Relaxed structures: Sn2PtS5Se

In Sn2PtS5Se, every Pt atom was replaced by Ge or W. Each began in the structure of Sn2PtS5Se, and the atoms and the lattice relaxed within its symmetry.

Sn2PtS5Se (P3m1), relaxed in r2SCAN+rVV10 (our DFT code):
{"group": "P3m1", "cell": {"a": 3.646, "c": 17.22}, "sites": [["Pt", "1b", "1/3", "2/3", 0.334], ["S", "1a", 0, 0, 0.2657], ["S", "1a", 0, 0, 0.5683], ["S", "1c", "2/3", "1/3", 0.101], ["S", "1c", "2/3", "1/3", 0.4024], ["S", "1c", "2/3", "1/3", 0.7391], ["Se", "1a", 0, 0, 0.9207], ["Sn", "1b", "1/3", "2/3", 0.0152], ["Sn", "1b", "1/3", "2/3", 0.6536]]}

Sn2PtS5Se (P3m1), relaxed in rVV10 (our DFT code):
{"group": "P3m1", "cell": {"a": 3.728, "c": 16.813}, "sites": [["Pt", "1b", "1/3", "2/3", 0.3342], ["S", "1a", 0, 0, 0.2635], ["S", "1a", 0, 0, 0.5635], ["S", "1c", "2/3", "1/3", 0.106], ["S", "1c", "2/3", "1/3", 0.4049], ["S", "1c", "2/3", "1/3", 0.7415], ["Se", "1a", 0, 0, 0.9176], ["Sn", "1b", "1/3", "2/3", 0.0166], ["Sn", "1b", "1/3", "2/3", 0.6523]]}

Sn2PtS5Se (P3m1), relaxed in optB88-vdW (VASP):
{"group": "P3m1", "cell": {"a": 3.696, "c": 16.966}, "sites": [["Pt", "1b", "1/3", "2/3", 0.3339], ["S", "1a", 0, 0, 0.2641], ["S", "1a", 0, 0, 0.5647], ["S", "1c", "2/3", "1/3", 0.105], ["S", "1c", "2/3", "1/3", 0.4036], ["S", "1c", "2/3", "1/3", 0.7405], ["Se", "1a", 0, 0, 0.9191], ["Sn", "1b", "1/3", "2/3", 0.0166], ["Sn", "1b", "1/3", "2/3", 0.6524]]}

Sn2GeS5Se (P3m1), relaxed in r2SCAN+rVV10 (our DFT code):
{"group": "P3m1", "cell": {"a": 3.61, "c": 17.949}, "sites": [["Ge", "1b", "1/3", "2/3", 0.334], ["S", "1a", 0, 0, 0.2599], ["S", "1a", 0, 0, 0.5771], ["S", "1c", "2/3", "1/3", 0.092], ["S", "1c", "2/3", "1/3", 0.4081], ["S", "1c", "2/3", "1/3", 0.7424], ["Se", "1a", 0, 0, 0.9177], ["Sn", "1b", "1/3", "2/3", 0.0091], ["Sn", "1b", "1/3", "2/3", 0.6596]]}

Sn2GeS5Se (P3m1), relaxed in rVV10 (our DFT code):
{"group": "P3m1", "cell": {"a": 3.694, "c": 17.563}, "sites": [["Ge", "1b", "1/3", "2/3", 0.334], ["S", "1a", 0, 0, 0.2566], ["S", "1a", 0, 0, 0.5728], ["S", "1c", "2/3", "1/3", 0.0967], ["S", "1c", "2/3", "1/3", 0.4116], ["S", "1c", "2/3", "1/3", 0.7444], ["Se", "1a", 0, 0, 0.915], ["Sn", "1b", "1/3", "2/3", 0.0106], ["Sn", "1b", "1/3", "2/3", 0.6583]]}

Sn2WS5Se (P3m1), unstable to distortion according to a learned potential, relaxed in r2SCAN+rVV10 (our DFT code):
{"group": "P3m1", "cell": {"a": 3.562, "c": 17.876}, "sites": [["S", "1a", 0, 0, 0.2574], ["S", "1a", 0, 0, 0.5738], ["S", "1c", "2/3", "1/3", 0.0952], ["S", "1c", "2/3", "1/3", 0.4109], ["S", "1c", "2/3", "1/3", 0.7416], ["Se", "1a", 0, 0, 0.9184], ["Sn", "1b", "1/3", "2/3", 0.011], ["Sn", "1b", "1/3", "2/3", 0.6576], ["W", "1b", "1/3", "2/3", 0.3341]]}

Sn2WS5Se (P3m1), unstable to distortion according to a learned potential, relaxed in rVV10 (our DFT code):
{"group": "P3m1", "cell": {"a": 3.634, "c": 17.67}, "sites": [["S", "1a", 0, 0, 0.2564], ["S", "1a", 0, 0, 0.5712], ["S", "1c", "2/3", "1/3", 0.0979], ["S", "1c", "2/3", "1/3", 0.4122], ["S", "1c", "2/3", "1/3", 0.744], ["Se", "1a", 0, 0, 0.9153], ["Sn", "1b", "1/3", "2/3", 0.0112], ["Sn", "1b", "1/3", "2/3", 0.6575], ["W", "1b", "1/3", "2/3", 0.3343]]}

Sn2WS5Se (P3m1), unstable to distortion according to a learned potential, relaxed in optB88-vdW (VASP):
{"group": "P3m1", "cell": {"a": 3.6, "c": 17.787}, "sites": [["S", "1a", 0, 0, 0.2569], ["S", "1a", 0, 0, 0.5717], ["S", "1c", "2/3", "1/3", 0.0974], ["S", "1c", "2/3", "1/3", 0.4116], ["S", "1c", "2/3", "1/3", 0.743], ["Se", "1a", 0, 0, 0.9166], ["Sn", "1b", "1/3", "2/3", 0.0114], ["Sn", "1b", "1/3", "2/3", 0.6572], ["W", "1b", "1/3", "2/3", 0.3342]]}

Sn2GeS5Se (P3m1), held on the lattice of Sn2PtS5Se, relaxed in r2SCAN+rVV10 (our DFT code):
{"group": "P3m1", "cell": {"a": 3.646, "c": 17.218}, "sites": [["Ge", "1b", "1/3", "2/3", 0.334], ["S", "1a", 0, 0, 0.2578], ["S", "1a", 0, 0, 0.5738], ["S", "1c", "2/3", "1/3", 0.0955], ["S", "1c", "2/3", "1/3", 0.4103], ["S", "1c", "2/3", "1/3", 0.744], ["Se", "1a", 0, 0, 0.9158], ["Sn", "1b", "1/3", "2/3", 0.01], ["Sn", "1b", "1/3", "2/3", 0.6588]]}

Sn2GeS5Se (P3m1), held on the lattice of Sn2PtS5Se, relaxed in rVV10 (our DFT code):
{"group": "P3m1", "cell": {"a": 3.728, "c": 16.813}, "sites": [["Ge", "1b", "1/3", "2/3", 0.3339], ["S", "1a", 0, 0, 0.2542], ["S", "1a", 0, 0, 0.569], ["S", "1c", "2/3", "1/3", 0.1007], ["S", "1c", "2/3", "1/3", 0.4138], ["S", "1c", "2/3", "1/3", 0.7462], ["Se", "1a", 0, 0, 0.9131], ["Sn", "1b", "1/3", "2/3", 0.0116], ["Sn", "1b", "1/3", "2/3", 0.6574]]}
